Relaxed structures: In3Ga4P5As2

In In3Ga4P5As2, one Ga atom in 12 (site 3 of 4) was replaced by Si or Zn. All runs used one cell of 42 atoms, in which the atoms and the lattice relaxed.

In3Ga4P5As2 (R3m), relaxed in r2SCAN:
{"group": "R3m", "cell": {"a": 4.03, "c": 69.524}, "sites": [["As", "3a", 0, 0, 0.3931], ["As", "3a", 0, 0, 0.824], ["Ga", "3a", 0, 0, 0.4284], ["Ga", "3a", 0, 0, 0.5701], ["Ga", "3a", 0, 0, 0.7148], ["Ga", "3a", 0, 0, 0.8591], ["In", "3a", 0, 0, 0.0008], ["In", "3a", 0, 0, 0.1422], ["In", "3a", 0, 0, 0.284], ["P", "3a", 0, 0, 0.1055], ["P", "3a", 0, 0, 0.2473], ["P", "3a", 0, 0, 0.5361], ["P", "3a", 0, 0, 0.681], ["P", "3a", 0, 0, 0.9643]]}

In3Ga4P5As2 (started in R3m), relaxed in PBEsol (doubtful: it relaxed to a cell whose proportions differ from the given one's by over 8%):
{"group": "Cm", "cell": {"a": 6.959, "b": 4.017, "c": 23.207, "beta": 95.73}, "sites": [["As", "2a", 0.324, 0.5, 0.472], ["As", "2a", 0.393, 0, 0.1791], ["Ga", "2a", 0.0702, 0.5, 0.7106], ["Ga", "2a", 0.2146, 0.5, 0.144], ["Ga", "2a", 0.3591, 0.5, 0.5774], ["Ga", "2a", 0.4284, 0, 0.2852], ["In", "2a", 0.0007, 0, 0.0021], ["In", "2a", 0.1421, 0, 0.4262], ["In", "2a", 0.2839, 0, 0.852], ["P", "2a", 0.0361, 0.5, 0.6084], ["P", "2a", 0.1054, 0, 0.3162], ["P", "2a", 0.1809, 0.5, 0.0424], ["P", "2a", 0.2473, 0, 0.7418], ["P", "2a", 0.4642, 0.5, 0.8926]]}

Si substituting for Ga (site 3 of 4) in In3Ga4P5As2 (R3m), 1 in 12, spin-polarized, relaxed in r2SCAN:
42
Lattice="-6.0459 -3.4906 -0.0078 0.0248 -7.0241 -0.0039 2.0376 1.1764 23.0632" pbc="T T T"
In -4.011 -7.008 0.052
In -2.019 -3.501 0.055
In -0.003 -0.012 0.059
P -4.014 -9.344 0.992
P -1.985 -5.838 0.99
P 0.01 -2.353 1
Ga -2.006 -5.85 3.336
Ga -4.013 -2.332 3.342
Ga 0.013 -2.324 3.346
As -1.982 -8.179 4.118
As -4.011 -4.665 4.118
As 0.023 -4.679 4.184
Ga -2.014 -8.194 6.554
Ga -4.039 -4.685 6.554
Si -0.009 -4.698 6.571
P -4.091 -7.054 7.256
P 0.031 -6.927 7.255
P -1.92 -3.548 7.255
In -4.03 -7.019 9.835
In 0.034 -6.987 9.835
In -1.97 -3.515 9.835
As -2.002 -5.848 10.866
As -3.994 -2.33 10.864
As 0.024 -2.309 10.868
Ga -1.988 -5.84 13.328
Ga -4.011 -2.322 13.326
Ga 0.023 -2.327 13.33
P -4.004 -4.658 14.008
P 0.036 -4.671 13.997
P -1.997 -1.153 14.012
Ga -1.973 -8.177 16.38
Ga -4.004 -4.659 16.38
Ga 0.036 -4.672 16.375
P -3.994 -6.998 17.088
P 0.046 -7.01 17.086
P -1.984 -3.493 17.086
In -3.997 -7 19.641
In 0.043 -7.012 19.636
In -1.987 -3.495 19.636
P -1.973 -5.831 20.58
P -4.005 -2.317 20.58
P 0.03 -2.324 20.584

Si substituting for Ga (site 3 of 4) in In3Ga4P5As2 (R3m), 1 in 12, spin-polarized, relaxed in PBEsol (doubtful: it relaxed to a cell whose proportions differ from the given one's by over 8%):
42
Lattice="-6.029 -3.4808 -0.0064 0.0224 -7.0004 -0.0032 2.028 1.1708 22.976" pbc="T T T"
In -4 -6.985 0.046
In -2.014 -3.489 0.048
In -0.002 -0.012 0.051
P -4.005 -9.313 0.982
P -1.98 -5.819 0.978
P 0.01 -2.345 0.988
Ga -2 -5.83 3.318
Ga -4.002 -2.324 3.326
Ga 0.013 -2.317 3.329
As -1.978 -8.152 4.101
As -4 -4.65 4.101
As 0.021 -4.663 4.163
Ga -2.008 -8.164 6.534
Ga -4.026 -4.67 6.534
Si -0.01 -4.681 6.548
P -4.079 -7.031 7.234
P 0.026 -6.909 7.231
P -1.921 -3.536 7.231
In -4.026 -7 9.8
In 0.029 -6.962 9.798
In -1.966 -3.508 9.798
As -2.003 -5.832 10.832
As -3.984 -2.327 10.829
As 0.019 -2.3 10.832
Ga -1.987 -5.823 13.291
Ga -4.003 -2.318 13.289
Ga 0.018 -2.321 13.292
P 0.031 -4.658 13.946
P -3.997 -4.646 13.959
P -1.995 -1.152 13.962
Ga -1.974 -8.152 16.328
Ga 0.031 -4.658 16.32
Ga -3.997 -4.646 16.328
P -3.988 -6.978 17.025
P 0.04 -6.988 17.022
P -1.983 -3.484 17.022
In -3.991 -6.98 19.566
In 0.037 -6.99 19.559
In -1.985 -3.486 19.559
P -1.973 -5.814 20.499
P -3.997 -2.313 20.498
P 0.025 -2.318 20.501

Zn substituting for Ga (site 3 of 4) in In3Ga4P5As2 (R3m), 1 in 12, relaxed in r2SCAN:
42
Lattice="-6.0259 -3.4791 0.0014 -0.0004 -6.9574 0.0007 2.0047 1.1574 23.2521" pbc="T T T"
In -4.021 -6.96 0.049
In 0 -6.953 0.048
In -2.004 -3.481 0.048
P -2.013 -5.8 1
P -4.012 -2.322 0.999
P 0 -2.313 0.998
Ga -4.038 -9.265 3.362
Ga -1.989 -5.786 3.362
Ga 0 -2.343 3.36
As -4.018 -4.638 4.187
As 0 -4.638 4.213
As -2.009 -1.16 4.186
Ga -4.018 -4.639 6.675
Zn -0.001 -4.639 6.682
Ga -2.009 -1.16 6.674
P -4.008 -6.952 7.333
P -2.02 -3.473 7.333
P -0.001 -0.012 7.332
In -4.005 -6.951 9.846
In -2.026 -3.472 9.846
In -0.002 -0.019 9.846
As -4.032 -9.271 10.983
As -1.999 -5.793 10.982
As -0.002 -2.334 10.982
Ga -4.024 -9.277 13.422
Ga -2.01 -5.799 13.421
Ga -0.003 -2.324 13.42
P -4.021 -4.64 14.147
P -2.012 -1.162 14.147
P -0.004 -4.64 14.154
Ga -4.021 -4.64 16.515
Ga -0.004 -4.64 16.519
Ga -2.011 -1.162 16.514
P -4.02 -6.959 17.247
P -2.013 -3.48 17.249
P -0.003 -0.003 17.248
In -4.02 -6.959 19.803
In -2.012 -3.48 19.806
In -0.003 -0.002 19.805
P -4.021 -9.277 20.758
P -2.012 -5.8 20.758
P -0.002 -2.322 20.757

Zn substituting for Ga (site 3 of 4) in In3Ga4P5As2 (R3m), 1 in 12, relaxed in PBEsol (doubtful: it relaxed to a cell whose proportions differ from the given one's by over 8%):
42
Lattice="-6.0032 -3.4659 0.0023 -0.0006 -6.9308 0.0011 1.9946 1.1516 23.1745" pbc="T T T"
In -4.006 -6.933 0.044
In 0 -6.926 0.043
In -1.997 -3.468 0.043
P -2.006 -5.778 0.994
P -3.997 -2.313 0.993
P 0 -2.305 0.992
Ga -4.025 -9.229 3.35
Ga -1.98 -5.764 3.349
Ga -0.001 -2.336 3.347
As -4.003 -4.621 4.176
As -0.001 -4.621 4.213
As -2.002 -1.156 4.174
Ga -4.004 -4.621 6.658
Zn -0.002 -4.621 6.669
Ga -2.002 -1.156 6.657
P -4.001 -6.93 7.303
P -2.005 -3.465 7.302
P -0.001 -0.003 7.301
In -3.99 -6.924 9.808
In -2.022 -3.458 9.808
In -0.004 -0.022 9.807
As -4.019 -9.235 10.947
As -1.991 -5.77 10.946
As -0.003 -2.328 10.945
Ga -4.01 -9.243 13.383
Ga -2.004 -5.778 13.382
Ga -0.005 -2.316 13.381
P -4.007 -4.624 14.103
P -0.006 -4.624 14.111
P -2.006 -1.158 14.102
Ga -4.007 -4.623 16.466
Ga -0.006 -4.624 16.471
Ga -2.006 -1.158 16.465
P -4.007 -6.934 17.192
P -2.007 -3.468 17.194
P -0.005 -0.004 17.193
In -4.007 -6.934 19.736
In -2.007 -3.468 19.738
In -0.005 -0.004 19.737
P -4.008 -9.243 20.689
P -2.007 -5.779 20.688
P -0.004 -2.314 20.687
